Relaxed structures: ScInO3

Films of ScInO3 with (0001) faces were cut to different thicknesses. Each has the bulk's composition, and bare surfaces. The in-plane lattice was held at the bulk's, and all atoms relaxed.

The (0001) surface of ScInO3 (R-3), 4.8 Å film, relaxed in r2SCAN (VASP):
10
Lattice="5.4324 0 0 -2.7162 4.7046 0 0 0 17.0566" pbc="T T F"
In 2.716 1.568 6.939
O 0.768 1.568 7.36
O -1.742 3.255 7.36
O 0.974 4.585 7.36
Sc 0 0 8.528
Sc 0 3.136 8.528
O -0.768 1.568 9.697
O 1.742 3.255 9.697
O -0.974 4.585 9.697
In 2.716 1.568 10.117

The (0001) surface of ScInO3 (R-3), 9.6 Å film, relaxed in r2SCAN (VASP):
20
Lattice="5.4324 0 0 -2.7162 4.7046 0 0 0 21.833" pbc="T T F"
In 2.716 1.568 7.21
O 0.733 1.482 7.312
O -1.799 3.329 7.312
O 1.066 4.598 7.312
Sc 0 3.136 8.192
Sc 0 0 8.629
O -0.842 1.693 9.636
O 1.671 3.129 9.636
O -0.829 4.587 9.636
In 2.716 1.568 10.665
In 0 3.136 11.168
O 3.545 0.118 12.197
O 1.046 1.576 12.197
O 3.558 3.011 12.197
Sc 0 0 13.204
Sc 2.716 1.568 13.641
O 1.65 0.106 14.521
O 4.515 1.376 14.521
O 1.983 3.222 14.521
In 0 3.136 14.623

The (0001) surface of ScInO3 (R-3), 14.3 Å film, relaxed in r2SCAN (VASP):
30
Lattice="5.4324 0 0 -2.7162 4.7046 0 0 0 26.6095" pbc="T T F"
In 2.716 1.568 7.133
O 0.737 1.489 7.29
O -1.795 3.322 7.29
O 1.058 4.598 7.29
Sc 0 3.136 8.202
Sc 0 0 8.598
O -0.814 1.689 9.627
O 1.661 3.155 9.627
O -0.846 4.565 9.627
In 2.716 1.568 10.59
In 0 3.136 11.212
O 3.551 0.169 12.133
O 1.087 1.545 12.133
O 3.51 2.991 12.133
Sc 0 0 12.974
Sc 2.716 1.568 13.635
O 1.629 0.023 14.477
O 4.598 1.399 14.477
O 1.922 3.282 14.477
In 0 3.136 15.397
In 0 0 16.02
O 0.846 1.707 16.982
O -1.661 3.118 16.982
O 0.814 4.584 16.982
Sc 2.716 1.568 18.011
Sc 0 3.136 18.407
O 1.979 0.079 19.32
O 4.374 1.674 19.32
O 1.795 2.951 19.32
In 0 0 19.477

The (0001) surface of ScInO3 (R-3), 14.3 Å film, relaxed in PBEsol (GPAW):
30
Lattice="5.4079 0 0 -2.7039 4.6834 0 0 0 26.6095" pbc="T T F"
In 2.704 1.561 7.214
O 0.726 1.478 7.325
O -1.787 3.316 7.325
O 1.061 4.573 7.325
Sc 0 3.122 8.228
Sc 0 0 8.627
O -0.808 1.681 9.645
O 1.652 3.143 9.645
O -0.844 4.542 9.645
In 2.704 1.561 10.605
In 0 3.122 11.226
O 3.537 0.171 12.146
O 1.084 1.535 12.146
O 3.491 2.977 12.146
Sc 0 0 12.979
Sc 2.704 1.561 13.631
O 1.62 0.027 14.464
O 4.575 1.39 14.464
O 1.917 3.267 14.464
In 0 3.122 15.383
In 0 0 16.004
O 0.844 1.702 16.964
O -1.652 3.101 16.964
O 0.808 4.563 16.964
Sc 2.704 1.561 17.983
Sc 0 3.122 18.381
O 1.978 0.083 19.284
O 4.347 1.672 19.284
O 1.787 2.929 19.284
In 0 0 19.395

The (0001) surface of ScInO3 (R-3), 19.1 Å film, relaxed in r2SCAN (VASP):
40
Lattice="5.4324 0 0 -2.7162 4.7046 0 0 0 31.386" pbc="T T F"
In 2.716 1.568 7.121
O 0.737 1.488 7.274
O -1.796 3.322 7.274
O 1.059 4.599 7.274
Sc 0 3.136 8.183
Sc 0 0 8.583
O -0.816 1.69 9.609
O 1.661 3.153 9.609
O -0.845 4.566 9.609
In 2.716 1.568 10.573
In 0 3.136 11.19
O 3.55 0.166 12.117
O 1.085 1.547 12.117
O 3.513 2.992 12.117
Sc 0 0 12.974
Sc 2.716 1.568 13.606
O 1.62 0.04 14.466
O 4.587 1.383 14.466
O 1.941 3.281 14.466
In 0 3.136 15.333
In 0 0 16.053
O 0.845 1.754 16.92
O -1.62 3.096 16.92
O 0.775 4.56 16.92
Sc 2.716 1.568 17.78
Sc 0 3.136 18.412
O 1.919 0.145 19.269
O 4.348 1.59 19.269
O 1.882 2.97 19.269
In 0 0 20.196
In 2.716 1.568 20.813
O 0.816 1.447 21.777
O -1.872 3.275 21.777
O 1.055 4.688 21.777
Sc 0 3.136 22.803
Sc 0 0 23.203
O -0.737 1.648 24.112
O 1.657 3.242 24.112
O -0.92 4.519 24.112
In 2.716 1.568 24.265

The (0001) surface of ScInO3 (R-3), 19.1 Å film, relaxed in PBEsol (GPAW):
40
Lattice="5.4079 0 0 -2.7039 4.6834 0 0 0 31.386" pbc="T T F"
In 2.704 1.561 7.214
O 0.726 1.478 7.324
O -1.787 3.316 7.324
O 1.061 4.573 7.324
Sc 0 3.122 8.225
Sc 0 0 8.626
O -0.809 1.682 9.643
O 1.652 3.142 9.643
O -0.843 4.543 9.643
In 2.704 1.561 10.605
In 0 3.122 11.221
O 3.536 0.168 12.146
O 1.081 1.537 12.146
O 3.494 2.979 12.146
Sc 0 0 12.993
Sc 2.704 1.561 13.619
O 1.61 0.045 14.47
O 4.564 1.372 14.47
O 1.938 3.267 14.47
In 0 3.122 15.329
In 0 0 16.057
O 0.844 1.75 16.916
O -1.61 3.078 16.916
O 0.766 4.539 16.916
Sc 2.704 1.561 17.767
Sc 0 3.122 18.393
O 1.914 0.144 19.24
O 4.327 1.585 19.24
O 1.872 2.954 19.24
In 0 0 20.165
In 2.704 1.561 20.781
O 0.809 1.441 21.743
O -1.861 3.263 21.743
O 1.052 4.663 21.743
Sc 0 3.122 22.76
Sc 0 0 23.161
O -0.726 1.645 24.062
O 1.643 3.233 24.062
O -0.917 4.489 24.062
In 2.704 1.561 24.172
